Relaxed structures: W2MoS4Se2

In a sheet of W2MoS4Se2, every W atom was replaced by Ti or Nb. Each began in the structure of W2MoS4Se2, and the atoms and the in-plane lattice relaxed within its symmetry.

A sheet of W2MoS4Se2, relaxed in PW91 (SIESTA):
9
Lattice="8.5859 -0.0011 0 -0.6145 3.1908 0 0 0 16.3054" pbc="T T F"
Se 3.662 0.705 6.468
Se 6.183 2.845 6.481
S 0.636 1.777 6.69
W 1.843 0.355 8.246
W 7.401 1.425 8.243
Mo 4.304 2.483 8.201
S 3.702 0.713 9.756
S 0.636 1.777 9.825
S 6.144 2.838 9.768

A sheet of Ti2MoS4Se2, relaxed in PBEsol (GPAW):
9
Lattice="8.6937 0.0059 0 -0.6196 3.2174 0 0 0 16.2492" pbc="T T F"
Se 3.739 0.72 6.5
Se 6.268 2.875 6.479
S 0.652 1.794 6.739
Mo 4.38 2.512 8.145
Ti 7.44 1.433 8.215
Ti 1.861 0.358 8.284
S 3.798 0.731 9.648
S 6.219 2.866 9.66
S 0.603 1.784 9.761

A sheet of Ti2MoS4Se2, relaxed in PW91 (SIESTA):
9
Lattice="8.9092 0.0123 0 -0.6326 3.285 0 0 0 16.2492" pbc="T T F"
Se 3.826 0.737 6.46
Se 6.433 2.942 6.459
S 0.668 1.832 6.747
Mo 4.485 2.567 8.137
Ti 7.636 1.471 8.23
Ti 1.908 0.367 8.297
S 3.895 0.75 9.651
S 6.364 2.929 9.663
S 0.621 1.823 9.787

A sheet of Nb2MoS4Se2, relaxed in PBEsol (GPAW):
9
Lattice="8.6856 -0.0011 0 -0.6216 3.2278 0 0 0 16.3168" pbc="T T F"
Se 3.75 0.722 6.488
Se 6.204 2.869 6.496
S 0.645 1.798 6.747
Nb 7.417 1.428 8.245
Mo 4.336 2.509 8.194
Nb 1.973 0.38 8.283
S 6.154 2.859 9.741
S 3.827 0.737 9.762
S 0.608 1.791 9.786

A sheet of Nb2MoS4Se2, relaxed in PW91 (SIESTA):
9
Lattice="8.8611 -0.0025 0 -0.6347 3.2956 0 0 0 16.3168" pbc="T T F"
Se 3.811 0.734 6.459
Se 6.345 2.931 6.469
S 0.658 1.836 6.745
Mo 4.427 2.562 8.194
Nb 2.002 0.386 8.294
Nb 7.573 1.458 8.252
S 6.282 2.919 9.748
S 3.899 0.751 9.767
S 0.62 1.828 9.814

A sheet of Ti2MoS4Se2, held on the lattice of W2MoS4Se2, relaxed in PBEsol (GPAW):
9
Lattice="8.4231 0 0 -0.6024 3.1282 0 0 0 16.3054" pbc="T T F"
Se 6.08 2.793 6.443
Se 3.608 0.695 6.504
S 0.636 1.745 6.755
Ti 7.181 1.383 8.225
Mo 4.256 2.442 8.164
Ti 1.794 0.346 8.335
S 3.688 0.71 9.708
S 6.04 2.785 9.722
S 0.576 1.733 9.822

A sheet of Ti2MoS4Se2, held on the lattice of W2MoS4Se2, relaxed in PW91 (SIESTA):
9
Lattice="8.5859 -0.001 0 -0.6144 3.1906 0 0 0 16.3054" pbc="T T F"
Se 6.206 2.85 6.417
Se 3.668 0.706 6.464
S 0.648 1.779 6.766
Ti 7.328 1.411 8.23
Mo 4.332 2.489 8.153
Ti 1.827 0.352 8.358
S 3.765 0.725 9.713
S 6.152 2.839 9.72
S 0.589 1.768 9.856
